Relaxed structures: K2MnF4

One point defect at a time was put into K2MnF4: F vacancy (6-fold site); Mn vacancy; H interstitial. The perfect cell has 28 atoms. Its lattice was held, and the atoms relaxed.

A neutral F vacancy (6-fold site) in K2MnF4 (I4/mmm), 28-atom cell, spin-polarized, relaxed in PBEsol:
27
Lattice="-2.0788 2.0788 6.557 0 8.3153 0 -8.3153 0 0" pbc="T T T"
F -8.314 1.981 0.006
F -4.16 2.076 0.009
F -6.245 4.156 0.02
Mn -4.152 4.154 0.023
F -2.068 4.157 0.019
Mn -8.319 4.346 0.02
K -2.032 2.045 1.859
K -6.288 2.073 1.852
K -6.159 6.222 1.939
F -8.323 4.294 2.031
K -2.156 6.263 1.965
F -4.142 4.206 2.109
F -8.323 8.243 2.061
F -4.154 8.281 2.067
F -6.262 2.061 4.446
F -2.056 2.055 4.446
F -6.23 6.255 4.495
F -2.082 6.341 4.569
K -8.232 8.294 4.613
K -4.243 8.32 4.619
K -4.106 4.143 4.7
K -8.365 4.165 4.679
Mn -6.242 2.076 6.536
Mn -2.075 10.258 6.533
F -8.312 10.373 6.548
F -4.164 10.369 6.524
F -6.234 8.312 6.551

A neutral Mn vacancy in K2MnF4 (I4/mmm), 28-atom cell, spin-polarized, relaxed in PBEsol:
27
Lattice="-2.0788 2.0788 6.557 0 8.3153 0 -8.3153 0 0" pbc="T T T"
Mn -4.173 0.004 0.015
Mn -4.173 4.162 0.015
Mn -0.015 4.162 0.015
F -6.024 0.062 0.099
F -8.317 6.013 0.074
F -4.234 6.215 0.055
F -2.114 4.227 0.339
K -1.869 1.827 1.728
K -6.426 1.936 1.895
F -8.118 4.117 1.933
F -4.536 4.119 1.937
K -1.834 6.515 1.894
F -4.092 8.325 1.94
K -6.371 6.404 2.024
F -8.266 8.257 2.454
F -2.158 2.146 4.134
F -6.333 2.078 4.648
K -4.053 3.999 4.563
K -8.59 3.888 4.693
F -5.888 6.284 4.651
F -2.306 6.286 4.655
K -3.998 8.467 4.693
K -8.555 8.576 4.859
F -8.311 6.176 6.249
F -6.19 4.188 6.533
F -2.107 4.39 6.514
F -4.401 10.34 6.488

A neutral H interstitial in K2MnF4 (I4/mmm), 28-atom cell, spin-polarized, relaxed in PBEsol:
29
Lattice="-2.0788 2.0788 6.557 0 8.3153 0 -8.3153 0 0" pbc="T T T"
F -2.003 0.013 0.017
F -1.953 4.141 0.034
F -8.242 6.151 0.356
H -8.09 3.965 1.531
K -6.115 2.006 1.833
K -6.066 6.33 1.888
K -2.022 2.045 1.954
F -4.53 4.17 1.956
K -2.109 6.289 1.983
F -4.17 8.313 2.038
F -8.174 8.487 2.037
F -1.713 4.177 3.135
F -6.174 2.06 4.428
K -3.883 4.119 4.468
F -6.151 6.272 4.46
F -2.089 1.622 4.581
K -8.126 4.12 4.613
F -2.165 6.634 4.637
K -4.177 8.346 4.643
K -8.248 8.357 4.608
F -8.347 6.245 6.325
F -10.299 4.222 6.388
F -8.246 2.08 6.482
Mn -6.148 2.095 6.504
F -6.148 4.169 6.532
Mn -6.177 6.233 6.52
Mn -10.335 6.258 6.511
F -6.155 8.315 6.539
Mn -10.33 10.364 6.553
